Relaxed structures: Ba2ZrTe4

Biaxial strain was applied to Ba2ZrTe4 in the (001) plane. Positive strain is tensile. Indices refer to the conventional cell of the ordered crystal (I4/mmm). The atoms and the rest of the lattice relaxed, so that the only stress is the imposed one.

Ba2ZrTe4 (I4/mmm), unstable to distortion according to a learned potential, relaxed in PBEsol (GPAW):
{"group": "I4/mmm", "cell": {"a": 5.504, "c": 17.285}, "sites": [["Ba", "4e", 0, 0, 0.3617], ["Te", "4c", 0, 0.5, 0], ["Te", "4e", 0, 0, 0.1679], ["Zr", "2a", 0, 0, 0]]}

Ba2ZrTe4 (I4/mmm), unstable to distortion according to a learned potential, relaxed in PBE (VASP):
{"group": "I4/mmm", "cell": {"a": 5.6, "c": 17.516}, "sites": [["Ba", "4e", 0, 0, 0.3613], ["Te", "4c", 0, 0.5, 0], ["Te", "4e", 0, 0, 0.1678], ["Zr", "2a", 0, 0, 0]]}

Ba2ZrTe4 (I4/mmm), -0.8% biaxial strain in the (001) plane, relaxed in PBEsol (GPAW):
{"group": "I4/mmm", "cell": {"a": 5.46, "c": 17.374}, "sites": [["Ba", "4e", 0, 0, 0.3609], ["Te", "4c", 0, 0.5, 0], ["Te", "4e", 0, 0, 0.1677], ["Zr", "2a", 0, 0, 0]]}

Ba2ZrTe4 (I4/mmm), -0.8% biaxial strain in the (001) plane, relaxed in PBE (CP2K):
{"group": "I4/mmm", "cell": {"a": 5.571, "c": 17.699}, "sites": [["Ba", "4e", 0, 0, 0.3601], ["Te", "4c", 0, 0.5, 0], ["Te", "4e", 0, 0, 0.1672], ["Zr", "2a", 0, 0, 0]]}

Ba2ZrTe4 (I4/mmm), -1.6% biaxial strain in the (001) plane, relaxed in PBEsol (GPAW):
{"group": "I4/mmm", "cell": {"a": 5.416, "c": 17.476}, "sites": [["Ba", "4e", 0, 0, 0.3598], ["Te", "4c", 0, 0.5, 0], ["Te", "4e", 0, 0, 0.1674], ["Zr", "2a", 0, 0, 0]]}

Ba2ZrTe4 (I4/mmm), -1.6% biaxial strain in the (001) plane, relaxed in PBE (CP2K):
{"group": "I4/mmm", "cell": {"a": 5.526, "c": 17.804}, "sites": [["Ba", "4e", 0, 0, 0.3591], ["Te", "4c", 0, 0.5, 0], ["Te", "4e", 0, 0, 0.1669], ["Zr", "2a", 0, 0, 0]]}

Ba2ZrTe4 (I4/mmm), -2.4% biaxial strain in the (001) plane, relaxed in PBEsol (GPAW):
{"group": "I4/mmm", "cell": {"a": 5.372, "c": 17.56}, "sites": [["Ba", "4e", 0, 0, 0.359], ["Te", "4c", 0, 0.5, 0], ["Te", "4e", 0, 0, 0.1673], ["Zr", "2a", 0, 0, 0]]}

Ba2ZrTe4 (I4/mmm), -2.4% biaxial strain in the (001) plane, relaxed in PBE (VASP):
{"group": "I4/mmm", "cell": {"a": 5.466, "c": 17.845}, "sites": [["Ba", "4e", 0, 0, 0.3582], ["Te", "4c", 0, 0.5, 0], ["Te", "4e", 0, 0, 0.1669], ["Zr", "2a", 0, 0, 0]]}

Ba2ZrTe4 (I4/mmm), -2.4% biaxial strain in the (001) plane, other dimensions held, relaxed in PBEsol (GPAW):
{"group": "I4/mmm", "cell": {"a": 5.372, "c": 17.285}, "sites": [["Ba", "4e", 0, 0, 0.3602], ["Te", "4c", 0, 0.5, 0], ["Te", "4e", 0, 0, 0.1683], ["Zr", "2a", 0, 0, 0]]}

Ba2ZrTe4 (I4/mmm), -2.4% biaxial strain in the (001) plane, other dimensions held, relaxed in PBE (CP2K):
{"group": "I4/mmm", "cell": {"a": 5.481, "c": 17.604}, "sites": [["Ba", "4e", 0, 0, 0.3595], ["Te", "4c", 0, 0.5, 0], ["Te", "4e", 0, 0, 0.1679], ["Zr", "2a", 0, 0, 0]]}
